Relaxed structures: PbH4

Hydrostatic pressure was applied to PbH4. The atoms and the lattice relaxed at each pressure.

PbH4 (C2/c), relaxed in HSE06+D3 (VASP):
{"group": "C2/c", "cell": {"a": 9.205, "b": 4.675, "c": 9.072, "beta": 119.74}, "sites": [["H", "8f", 0.0343, 0.2911, 0.4215], ["H", "8f", 0.1755, 0.1421, 0.8085], ["Pb", "4e", 0, 0.0737, 0.25]]}

PbH4 (C2/c), relaxed in r2SCAN+D3(BJ) (VASP):
{"group": "C2/c", "cell": {"a": 8.88, "b": 4.471, "c": 8.782, "beta": 120.07}, "sites": [["H", "8f", 0.0398, 0.2969, 0.4291], ["H", "8f", 0.1822, 0.1584, 0.8083], ["Pb", "4e", 0, 0.0685, 0.25]]}

PbH4 (C2/c), relaxed in r2SCAN+rVV10 (VASP):
{"group": "C2/c", "cell": {"a": 8.949, "b": 4.376, "c": 8.51, "beta": 117.99}, "sites": [["H", "8f", 0.1285, 0.451, 0.1916], ["H", "8f", 0.1309, 0.0215, 0.9339], ["Pb", "4e", 0, 0.2153, 0.25]]}

PbH4 (C2/c), relaxed in optB88-vdW (SIESTA):
{"group": "C2/c", "cell": {"a": 9.124, "b": 4.601, "c": 8.549, "beta": 117.62}, "sites": [["H", "8f", 0.0128, 0.3232, 0.9266], ["H", "8f", 0.1805, 0.1284, 0.328], ["Pb", "4e", 0, 0.0961, 0.75]]}

PbH4 (C2/c), at 1 GPa, relaxed in HSE06+D3 (VASP):
{"group": "C2/c", "cell": {"a": 8.778, "b": 4.357, "c": 8.538, "beta": 119.39}, "sites": [["H", "8f", 0.1259, 0.0737, 0.1905], ["H", "8f", 0.1365, 0.4603, 0.9321], ["Pb", "4e", 0, 0.3059, 0.25]]}

PbH4 (C2/c), at 1 GPa, relaxed in rev-vdW-DF2 (Quantum ESPRESSO):
{"group": "C2/c", "cell": {"a": 8.642, "b": 4.318, "c": 8.5, "beta": 120.4}, "sites": [["H", "8f", 0.0402, 0.3094, 0.4369], ["H", "8f", 0.1899, 0.1692, 0.814], ["Pb", "4e", 0, 0.0694, 0.25]]}

PbH4 (C2/c), at 1 GPa, relaxed in r2SCAN+D3(BJ) (VASP):
{"group": "C2/c", "cell": {"a": 8.645, "b": 4.242, "c": 8.273, "beta": 118.57}, "sites": [["H", "8f", 0.1295, 0.4453, 0.1894], ["H", "8f", 0.136, 0.0354, 0.9371], ["Pb", "4e", 0, 0.2056, 0.25]]}

PbH4 (C2/c), at 1 GPa, relaxed in r2SCAN+rVV10 (VASP):
{"group": "C2/c", "cell": {"a": 8.657, "b": 4.205, "c": 8.192, "beta": 118.04}, "sites": [["H", "8f", 0.132, 0.4607, 0.1886], ["H", "8f", 0.1357, 0.0317, 0.9407], ["Pb", "4e", 0, 0.2151, 0.25]]}

PbH4 (C2/c), at 1 GPa, relaxed in optB88-vdW (SIESTA):
{"group": "C2/c", "cell": {"a": 8.702, "b": 4.391, "c": 8.26, "beta": 118.0}, "sites": [["H", "8f", 0.0195, 0.3317, 0.935], ["H", "8f", 0.1889, 0.143, 0.3266], ["Pb", "4e", 0, 0.0928, 0.75]]}

PbH4 (C2/c), at 2 GPa, relaxed in HSE06+D3 (VASP):
{"group": "C2/c", "cell": {"a": 8.547, "b": 4.206, "c": 8.223, "beta": 119.0}, "sites": [["H", "8f", 0.1297, 0.0586, 0.1887], ["H", "8f", 0.1385, 0.4583, 0.9381], ["Pb", "4e", 0, 0.2994, 0.25]]}

PbH4 (C2/c), at 2 GPa, relaxed in rev-vdW-DF2 (Quantum ESPRESSO):
{"group": "C2/c", "cell": {"a": 8.422, "b": 4.2, "c": 8.238, "beta": 120.24}, "sites": [["H", "8f", 0.039, 0.32, 0.4418], ["H", "8f", 0.1946, 0.1734, 0.8178], ["Pb", "4e", 0, 0.0724, 0.25]]}

PbH4 (C2/c), at 2 GPa, relaxed in r2SCAN+rVV10 (VASP):
{"group": "C2/c", "cell": {"a": 8.476, "b": 4.102, "c": 8.006, "beta": 118.14}, "sites": [["H", "8f", 0.1342, 0.4663, 0.1868], ["H", "8f", 0.1392, 0.0391, 0.9451], ["Pb", "4e", 0, 0.2142, 0.25]]}

PbH4 (C2/c), at 2 GPa, relaxed in optB88-vdW (SIESTA):
{"group": "C2/c", "cell": {"a": 8.484, "b": 4.285, "c": 8.059, "beta": 118.2}, "sites": [["H", "8f", 0.0203, 0.3394, 0.9395], ["H", "8f", 0.1936, 0.1488, 0.329], ["Pb", "4e", 0, 0.0935, 0.75]]}
